Relaxed structures: Cd2HgZn3Te6

One point defect at a time was put into Cd2HgZn3Te6: Te-on-Zn antisite (site 1 of 3); Cd vacancy (site 2 of 2); Cu interstitial. The perfect cell has 36 atoms. Its lattice was held, and the atoms relaxed.

A neutral Te-on-Zn antisite (site 1 of 3) in Cd2HgZn3Te6 (P3m1), 36-atom cell, relaxed in PBEsol (VASP):
{"group": "P31m", "cell": {"a": 7.673, "c": 21.993}, "sites": [["Cd", "1a", 0, 0, 0.84], ["Cd", "2b", "1/3", "2/3", 0.8279], ["Cd", "3c", 0, 0.3441, 0.0056], ["Hg", "3c", 0, 0.3297, 0.6594], ["Te", "1a", 0, 0, 0.138], ["Te", "1a", 0, 0, 0.3008], ["Te", "1a", 0, 0, 0.6096], ["Te", "1a", 0, 0, 0.9661], ["Te", "2b", "1/3", "2/3", 0.304], ["Te", "2b", "1/3", "2/3", 0.6132], ["Te", "2b", "1/3", "2/3", 0.9553], ["Te", "3c", 0, 0.326, 0.7859], ["Te", "3c", 0, 0.3363, 0.4586], ["Te", "3c", 0, 0.3831, 0.1335], ["Zn", "1a", 0, 0, 0.49], ["Zn", "2b", "1/3", "2/3", 0.1875], ["Zn", "2b", "1/3", "2/3", 0.4944], ["Zn", "3c", 0, 0.3217, 0.3391]]}

A neutral Cd vacancy (site 2 of 2) in Cd2HgZn3Te6 (P3m1), 36-atom cell, spin-polarized, relaxed in PBEsol (VASP):
{"group": "P31m", "cell": {"a": 7.673, "c": 21.993}, "sites": [["Cd", "2b", "1/3", "2/3", 0.0052], ["Cd", "3c", 0, 0.6717, 0.8436], ["Hg", "1a", 0, 0, 0.6599], ["Hg", "2b", "1/3", "2/3", 0.6657], ["Te", "1a", 0, 0, 0.1269], ["Te", "1a", 0, 0, 0.4532], ["Te", "1a", 0, 0, 0.7863], ["Te", "2b", "1/3", "2/3", 0.1352], ["Te", "2b", "1/3", "2/3", 0.452], ["Te", "2b", "1/3", "2/3", 0.792], ["Te", "3c", 0, 0.6631, 0.6111], ["Te", "3c", 0, 0.6675, 0.2929], ["Te", "3c", 0, 0.7116, 0.9686], ["Zn", "1a", 0, 0, 0.3306], ["Zn", "2b", "1/3", "2/3", 0.3295], ["Zn", "3c", 0, 0.6656, 0.4895], ["Zn", "3c", 0, 0.6781, 0.1702]]}

A neutral Cu interstitial in Cd2HgZn3Te6 (P3m1), 36-atom cell, relaxed in PBEsol (VASP):
37
Lattice="6.6448 3.8364 0 -6.6448 3.8364 0 0 0 21.9928" pbc="T T T"
Cd -4.418 2.637 0.182
Cd 0.108 2.637 0.182
Cd -2.155 6.358 0.253
Cu -2.155 2.203 1.653
Te -4.38 2.537 3.04
Te 0.069 2.537 3.04
Te -2.155 6.31 3.037
Zn 4.49 4.989 3.931
Zn -4.329 5.062 3.877
Zn 0.018 5.062 3.877
Te -2.155 1.274 6.517
Te -4.371 5.109 6.501
Te 0.061 5.109 6.501
Zn -4.378 2.559 7.305
Zn 0.068 2.559 7.305
Zn -2.155 6.38 7.308
Te -4.37 2.555 9.942
Te 0.06 2.555 9.942
Te -2.155 6.393 9.943
Zn -2.155 1.279 10.721
Zn -4.371 5.114 10.719
Zn 0.06 5.114 10.719
Te -2.155 1.289 13.361
Te -4.363 5.136 13.359
Te 0.053 5.136 13.359
Hg -4.371 2.574 14.414
Hg 0.061 2.574 14.414
Hg -2.155 6.409 14.456
Te -4.373 2.631 17.227
Te 0.063 2.631 17.227
Te 4.49 2.627 17.26
Cd 2.266 1.347 18.285
Cd -2.155 1.365 18.265
Cd 0.068 5.183 18.285
Te 2.274 1.331 21.092
Te 0.06 5.167 21.092
Te -2.155 1.263 21.151
